Relaxed structures from a DFT study of InAs (F-43m) with Ge on 3.7% of the As sites (6.6×10²⁰ cm⁻³); periodic array of neutral dopants, at the undoped r2SCAN+rVV10 lattice

They can include metastable forms, forms that only their symmetry keeps from distorting, and reference structures, such as a clean host or a free molecule. Many lattices were held, and may come from another functional.

A doped cell (GeIn27As26), relaxed in r2SCAN on the undoped crystal's lattice:
{"group": "F-43m", "cell": {"a": 18.247}, "sites": [["As", "16e", 0.0833, 0.0833, 0.5833], ["As", "16e", 0.0834, 0.0834, 0.9166], ["As", "24g", 0.0831, 0.25, 0.75], ["As", "48h", 0.0833, 0.0833, 0.2505], ["Ge", "4c", 0.25, 0.25, 0.25], ["In", "4a", 0, 0, 0], ["In", "16e", 0.1667, 0.1667, 0.6667], ["In", "16e", 0.1681, 0.1681, 0.3319], ["In", "24f", 0, 0, 0.3332], ["In", "48h", 0.0005, 0.1666, 0.1666]]}
